Relaxed structures: NbSiC2

In NbSiC2, every Nb atom was replaced by Ti or Ta. Each began in the structure of NbSiC2, and the atoms and the lattice relaxed within its symmetry.

TiSiC2 (R3m), held on the lattice of NbSiC2, relaxed in PBEsol (GPAW):
{"group": "R3m", "cell": {"a": 3.187, "c": 16.573}, "sites": [["C", "3a", 0, 0, 0.5053], ["C", "3a", 0, 0, 0.9932], ["Si", "3a", 0, 0, 0.8752], ["Ti", "3a", 0, 0, 0.3763]]}
